Magnetic moments of NaYV2O6 (Pmn21)

The starting structure is that of NaYTi2O6 (Pmn21), with Ti replaced by V.

Method
VASP relaxed the atoms and the lattice in PBE+U, with PBE PAW potentials (O, Na_pv, V_pv, Y_sv), a 520 eV cutoff, Gaussian smearing of 0.05 eV, U = 3.25 eV on V d and 3×4×4 k-points along the computed cell's own vectors. r2SCAN was run once at that geometry, with no U, from the same starting spins. The spins are collinear and spin–orbit coupling is left out, so no moment has an orbital part. An atom's moment is the part within a sphere round it, so the atoms' moments needn't add up to the cell's. In a test, such moments on V to Ni lay typically 0.2 to 0.4 μB from measured ordered moments. In a test, a search of spin orders like the one below ended with antiparallel spins for three in four known antiferromagnets, and with parallel ones for seven in eight ferromagnets.

Computing times, on virtual CPUs of a shared Intel Xeon server
Method | k-points | Work | Runs | Total CPU time
PBE+U (VASP) | 3×4×4 | 1 cell of 20 atoms, relaxed | 7 | 3 h
r2SCAN (VASP) | 3×4×4 | 1 cell of 20 atoms, fixed geometry | 1 | 61 min
A total includes any relaxation, mostly from another method's geometry, and further runs for band edges, spin states, other properties or references, whose cells and meshes can differ.

The PBE+U formation energy is against the pure elements, each relaxed by the same method but with no U on V. It includes the fitted corrections of Wang et al. (2021) that the Materials Project uses: −0.687 eV for each O and −1.700 eV for each V. In a test on known compounds, such values lay typically 0.05 eV per atom from measured enthalpies, and over 0.18 in one case of ten. It doesn't show whether the crystal is stable against other compounds.

Results
Property | Method and value
Net spin moment of the 20-atom cell | PBE+U gives 0.00 μB, r2SCAN gives 0.00 μB
Formation energy | PBE+U gives −2.823 eV/atom
Volume | PBE+U gives 11.07 Å³ per atom

In PBE+U the state given has antiparallel spins that cancel, and a gap at the computed k-points. Its spins started with sizes of 3 μB on V. The crystal was first relaxed from a start with parallel spins, and two other patterns of signs were then tried at that geometry. The lower lay 11 meV per atom of V below the first state, so it was relaxed in its turn and is the one given. The first had parallel spins, with a net moment of 4.00 μB for this cell. An order that wasn't tried may lie lower. The relaxation kept the symmetry of the atoms and their starting spins. Any distortions of under 0.02 Å were then averaged out.

Structure
The crystal is orthorhombic (Pmn21). Its 20-atom cell in extended XYZ format, in Å:
20
Lattice="7.6924 0 0 0 5.4881 0 0 0 5.2429" pbc="T T T"
O 3.846 4.253 4.854
O 3.846 1.526 3.141
O 0 3.962 0.52
O 0 1.235 2.233
O 2.299 2.4 1.05
O 5.481 5.234 1.461
O 6.058 0.254 4.082
O 1.547 3.088 3.672
O 1.634 0.254 4.082
O 6.145 3.088 3.672
O 5.393 2.4 1.05
O 2.212 5.234 1.461
Na 3.846 3.903 2.593
Na 0 1.586 5.215
V 1.908 1.439 2.656
V 5.754 4.049 0.034
V 5.784 1.439 2.656
V 1.938 4.049 0.034
Y 3.846 0.995 0.049
Y 0 4.493 2.67

Spin moments in μB, in the same order of atoms:
PBE+U: 0.00 0.00 0.00 0.00 −0.03 0.04 0.04 −0.03 −0.04 0.03 0.03 −0.04 0.00 0.00 0.98 −0.98 −0.98 0.98 0.00 0.00
r2SCAN: 0.00 0.00 0.00 0.00 −0.04 0.05 0.05 −0.04 −0.05 0.04 0.04 −0.05 0.00 0.00 0.94 −0.94 −0.94 0.94 0.00 0.00